Relaxed structures: KTcO4

Biaxial strain was applied to KTcO4 in the (001) plane. Positive strain is tensile. The atoms and the rest of the lattice relaxed, so that the only stress is the imposed one.

KTcO4 (I41/a), relaxed in rSCAN (VASP):
{"group": "I4_1/a", "origin": 2, "cell": {"a": 5.634, "c": 12.538}, "sites": [["K", "4a", 0, 0.25, 0.125], ["O", "16f", 0.1208, 0.0315, 0.7027], ["Tc", "4b", 0, 0.25, 0.625]]}

KTcO4 (I41/a), -1.6% biaxial strain in the (001) plane, relaxed in PBEsol (VASP):
{"group": "I4_1/a", "origin": 2, "cell": {"a": 5.564, "c": 12.776}, "sites": [["K", "4b", 0, 0.25, 0.625], ["O", "16f", 0.1201, 0.0277, 0.2015], ["Tc", "4a", 0, 0.25, 0.125]]}

KTcO4 (I41/a), -1.6% biaxial strain in the (001) plane, relaxed in rSCAN (VASP):
{"group": "I4_1/a", "origin": 2, "cell": {"a": 5.544, "c": 12.717}, "sites": [["K", "4a", 0, 0.25, 0.125], ["O", "16f", 0.121, 0.0276, 0.7018], ["Tc", "4b", 0, 0.25, 0.625]]}

KTcO4 (I41/a), -0.8% biaxial strain in the (001) plane, relaxed in PBEsol (VASP):
{"group": "I4_1/a", "origin": 2, "cell": {"a": 5.609, "c": 12.684}, "sites": [["K", "4b", 0, 0.25, 0.625], ["O", "16f", 0.1199, 0.0297, 0.202], ["Tc", "4a", 0, 0.25, 0.125]]}

KTcO4 (I41/a), -0.8% biaxial strain in the (001) plane, relaxed in rSCAN (VASP):
{"group": "I4_1/a", "origin": 2, "cell": {"a": 5.589, "c": 12.627}, "sites": [["K", "4b", 0, 0.25, 0.625], ["O", "16f", 0.121, 0.0296, 0.2022], ["Tc", "4a", 0, 0.25, 0.125]]}

KTcO4 (I41/a), +0.8% biaxial strain in the (001) plane, relaxed in PBEsol (VASP):
{"group": "I4_1/a", "origin": 2, "cell": {"a": 5.699, "c": 12.506}, "sites": [["K", "4b", 0, 0.25, 0.625], ["O", "16f", 0.1189, 0.0334, 0.203], ["Tc", "4a", 0, 0.25, 0.125]]}

KTcO4 (I41/a), +0.8% biaxial strain in the (001) plane, relaxed in rSCAN (VASP):
{"group": "I4_1/a", "origin": 2, "cell": {"a": 5.68, "c": 12.449}, "sites": [["K", "4b", 0, 0.25, 0.625], ["O", "16f", 0.1206, 0.0335, 0.2032], ["Tc", "4a", 0, 0.25, 0.125]]}

KTcO4 (I41/a), +1.6% biaxial strain in the (001) plane, relaxed in PBEsol (VASP):
{"group": "I4_1/a", "origin": 2, "cell": {"a": 5.745, "c": 12.415}, "sites": [["K", "4b", 0, 0.25, 0.625], ["O", "16f", 0.1183, 0.0352, 0.2035], ["Tc", "4a", 0, 0.25, 0.125]]}

KTcO4 (I41/a), +1.6% biaxial strain in the (001) plane, relaxed in rSCAN (VASP):
{"group": "I4_1/a", "origin": 2, "cell": {"a": 5.725, "c": 12.366}, "sites": [["K", "4b", 0, 0.25, 0.625], ["O", "16f", 0.1201, 0.0353, 0.2037], ["Tc", "4a", 0, 0.25, 0.125]]}

KTcO4 (I41/a), +1.6% biaxial strain in the (001) plane, other dimensions held, relaxed in PBEsol (VASP):
{"group": "I4_1/a", "origin": 2, "cell": {"a": 5.745, "c": 12.594}, "sites": [["K", "4b", 0, 0.25, 0.625], ["O", "16f", 0.1169, 0.0345, 0.2025], ["Tc", "4a", 0, 0.25, 0.125]]}

KTcO4 (I41/a), +1.6% biaxial strain in the (001) plane, other dimensions held, relaxed in rSCAN (VASP):
{"group": "I4_1/a", "origin": 2, "cell": {"a": 5.725, "c": 12.537}, "sites": [["K", "4b", 0, 0.25, 0.625], ["O", "16f", 0.1184, 0.0345, 0.2027], ["Tc", "4a", 0, 0.25, 0.125]]}
